Trigonal BeHgS2 from first principles

The starting structure is that of HgTe (F-43m), with half of the Hg replaced by Be and Te replaced by S in one ordered arrangement.

Method
We optimised the atoms and lattice with plane-wave PBEsol in Quantum ESPRESSO, keeping the symmetry. We then ran G0W0@PBE (VASP) on the result.

Computing times, on virtual CPUs of a shared server
Method | k-points | One run
PBEsol (Quantum ESPRESSO) | 8×8×8 | 77 s on 1 CPU
LAK (VASP) | 8×8×8 | not given
HSE06@PBE (GPAW) | 5×5×5 | not given
G0W0@PBE (VASP) | 4×4×4 | not given
One run is the wall time to compute the 4-atom cell from scratch, at fixed geometry with those k-points, plus any analysis of its bands, orbitals and charges, which differs between methods.

The G0W0@PBE gap is rough, as its k-mesh is coarse. Spin-orbit coupling is left out of the gap, though the crystal holds Hg. The formation energy's elemental references include the S8 molecule. A mobility here is the drift mobility that phonons alone allow, with no impurities, defects or alloy disorder; a Hall mobility can be 0.6 to 2 times that. It is from the Boltzmann equation at the PBEsol geometry, with bands fitted to a separate HSE06 run and spin–orbit coupling added. The phonons and couplings are PBE's, but their electric fields are screened by a lower permittivity, from a rule tuned to measured ones. In tests it was 0.7 to 1.1 times the highest measured mobility for the purest crystals (Si, Ge, GaAs and InP), and 0.5 to 3 times it for most others. A change of under about 10% can be numerical.

Structure
data_BeHgS2
_symmetry_space_group_name_H-M 'R3m'
_symmetry_Int_Tables_number 160
_cell_length_a 3.725
_cell_length_b 3.725
_cell_length_c 19.175
_cell_angle_alpha 90
_cell_angle_beta 90
_cell_angle_gamma 120
loop_
_atom_site_label
_atom_site_fract_x
_atom_site_fract_y
_atom_site_fract_z
Be1 0 0 0.0003
S1 0 0 0.1066
S2 0 0 0.6355
Hg1 0 0 0.5077

Properties
Property | PBEsol | G0W0@PBE
Band gap (eV) | 0.78 | 1.69
Formation energy (eV/atom) | −0.504 | n/a
Volume per atom (Å³) | 19.21 | n/a
Electron mobility at 300 K (mean over directions), in cm²/(V s) | 293 | n/a

In PBEsol the gap is direct; the valence edge is mainly S p; the conduction edge is mainly Hg s and S s.

Stability
At 0 K, PBEsol finds no imaginary vibration at the zone centre.